Computed properties of LaYAgCu (P4mm)

This crystal was built from LaYAgZn (P4mm) by replacing Zn by Cu.

The geometry is from r2SCAN (our DFT code, 500 eV cutoff) under symmetry constraints. Values from PBEsol (our DFT code) follow a separate relaxation.

Computing times, on virtual CPUs of a shared AMD EPYC server
Method | k-points | One run
r2SCAN (our DFT code) | 10×10×5 | 41 s on 1 CPU
r2SCAN (VASP) | 10×10×5 | not given
PBEsol (our DFT code) | 10×10×5 | 27 s on 1 CPU
TPSS (VASP) | 10×10×5 | not given
SCAN+rVV10 (VASP) | 10×10×5 | not given
HSE06 (our DFT code) | 8×8×4 | 89 s on 2 CPUs
One run is the wall time to compute the 4-atom cell from scratch, at fixed geometry with those k-points, plus any analysis of its bands, orbitals and charges, which differs between methods.

The plasma energy is the unscreened one, from the bands' slopes on the Fermi surface, which was sampled on a fine grid of its own, and not on the k-mesh. It is not the plasmon's energy, which is shifted by transitions between bands. Among metals that have been measured, Drude fits to optical data mostly come within 10% of such values for simple and noble metals. They are up to about 40% lower for transition metals and their compounds, and lower still for strongly correlated ones. The mean over directions is a root mean square. The product ρλ of resistivity and mean free path follows from the Fermi surface alone, which was sampled on a fine grid of its own, and not on the k-mesh. It assumes one mean free path λ for all electrons, and gives neither ρ nor λ by itself. The smaller it is, the less resistivity a thin film's or wire's surfaces add. As a guide to real films it is rough: among metals that have been measured, fits to resistivity against thickness match it for some, and are larger for most, at times tenfold. The mean over directions is a harmonic one, and can be far from the value in any one direction: here the values in the basal plane and along c differ by a factor of up to 1.6.

The crystal is tetragonal (P4mm). Its primitive cell in POSCAR format:
LaYAgCu
1.0
3.6038 0 0
0 3.6038 0
0 0 7.3941
Cu Y Ag La
1 1 1 1
Direct
0.5 0.5 0.2676
0 0 0.4754
0.5 0.5 0.7128
0 0 0.0053

Property | r2SCAN | PBEsol
Formation energy (eV/atom) | −0.235 | −0.215
Volume per atom (Å³) | 24.01 | 22.99
Drude plasma energy (mean over directions), in eV | 4.56 | 4.57
Resistivity times mean free path, ρλ (mean over directions), in 10⁻¹⁶ Ω m² | 12.7 | 12.0

It has no band gap in r2SCAN. It has none in HSE06 either.

At 0 K, PBEsol finds an imaginary vibration in a supercell of 128 atoms, which may only come from too few k-points.